Relaxed structures: AuCuBr6

Biaxial strain was applied to AuCuBr6 in the (0001) plane. Positive strain is tensile. The atoms and the rest of the lattice relaxed, so that the only stress is the imposed one.

AuCuBr6 (R-3), relaxed in PBEsol (GPAW):
{"group": "R-3", "cell": {"a": 6.56, "c": 16.843}, "sites": [["Au", "3b", 0, 0, 0.5], ["Br", "18f", 0.0019, 0.3561, 0.7468], ["Cu", "3a", 0, 0, 0]]}

AuCuBr6 (R-3), relaxed in GAM (VASP):
{"group": "R-3", "cell": {"a": 6.951, "c": 17.273}, "sites": [["Au", "3b", 0, 0, 0.5], ["Br", "18f", 0.005, 0.6387, 0.253], ["Cu", "3a", 0, 0, 0]]}

AuCuBr6 (R-3), -1% biaxial strain in the (0001) plane, relaxed in r2SCAN (VASP):
{"group": "R-3", "cell": {"a": 6.511, "c": 17.401}, "sites": [["Au", "3b", 0, 0, 0.5], ["Br", "18f", 0.0003, 0.3556, 0.7483], ["Cu", "3a", 0, 0, 0]]}

AuCuBr6 (R-3), -1% biaxial strain in the (0001) plane, relaxed in PBEsol (GPAW):
{"group": "R-3", "cell": {"a": 6.493, "c": 17.014}, "sites": [["Au", "3b", 0, 0, 0.5], ["Br", "18f", 0.0024, 0.6497, 0.747], ["Cu", "3a", 0, 0, 0]]}

AuCuBr6 (R-3), -1% biaxial strain in the (0001) plane, relaxed in GAM (VASP):
{"group": "R-3", "cell": {"a": 6.884, "c": 17.459}, "sites": [["Au", "3b", 0, 0, 0.5], ["Br", "18f", 0.0043, 0.363, 0.2526], ["Cu", "3a", 0, 0, 0]]}

AuCuBr6 (R-3), -2% biaxial strain in the (0001) plane, relaxed in r2SCAN (VASP):
{"group": "R-3", "cell": {"a": 6.445, "c": 17.564}, "sites": [["Au", "3b", 0, 0, 0.5], ["Br", "18f", 0.0006, 0.6485, 0.7484], ["Cu", "3a", 0, 0, 0]]}

AuCuBr6 (R-3), -2% biaxial strain in the (0001) plane, relaxed in PBEsol (GPAW):
{"group": "R-3", "cell": {"a": 6.428, "c": 17.19}, "sites": [["Au", "3b", 0, 0, 0.5], ["Br", "18f", 0.003, 0.3496, 0.7473], ["Cu", "3a", 0, 0, 0]]}

AuCuBr6 (R-3), -2% biaxial strain in the (0001) plane, relaxed in GAM (VASP):
{"group": "R-3", "cell": {"a": 6.815, "c": 17.653}, "sites": [["Au", "3b", 0, 0, 0.5], ["Br", "18f", 0.0038, 0.6442, 0.2522], ["Cu", "3a", 0, 0, 0]]}

AuCuBr6 (R-3), -3% biaxial strain in the (0001) plane, relaxed in r2SCAN (VASP):
{"group": "R-3", "cell": {"a": 6.38, "c": 17.721}, "sites": [["Au", "3b", 0, 0, 0.5], ["Br", "18f", 0.001, 0.3488, 0.7486], ["Cu", "3a", 0, 0, 0]]}

AuCuBr6 (R-3), -3% biaxial strain in the (0001) plane, relaxed in PBEsol (GPAW):
{"group": "R-3", "cell": {"a": 6.362, "c": 17.373}, "sites": [["Au", "3b", 0, 0, 0.5], ["Br", "18f", 0.0034, 0.3464, 0.7476], ["Cu", "3a", 0, 0, 0]]}

AuCuBr6 (R-3), -3% biaxial strain in the (0001) plane, relaxed in GAM (VASP):
{"group": "R-3", "cell": {"a": 6.745, "c": 17.857}, "sites": [["Au", "3b", 0, 0, 0.5], ["Br", "18f", 0.0031, 0.3561, 0.2518], ["Cu", "3a", 0, 0, 0]]}

AuCuBr6 (R-3), -3% biaxial strain in the (0001) plane, other dimensions held, relaxed in r2SCAN (VASP):
{"group": "R-3", "cell": {"a": 6.38, "c": 17.252}, "sites": [["Au", "3b", 0, 0, 0.5], ["Br", "18f", 0.0011, 0.345, 0.7483], ["Cu", "3a", 0, 0, 0]]}

AuCuBr6 (R-3), -3% biaxial strain in the (0001) plane, other dimensions held, relaxed in PBEsol (GPAW):
{"group": "R-3", "cell": {"a": 6.362, "c": 16.844}, "sites": [["Au", "3b", 0, 0, 0.5], ["Br", "18f", 0.004, 0.3415, 0.7474], ["Cu", "3a", 0, 0, 0]]}

AuCuBr6 (R-3), -3% biaxial strain in the (0001) plane, other dimensions held, relaxed in GAM (VASP):
{"group": "R-3", "cell": {"a": 6.745, "c": 17.263}, "sites": [["Au", "3b", 0, 0, 0.5], ["Br", "18f", 0.0026, 0.351, 0.2523], ["Cu", "3a", 0, 0, 0]]}
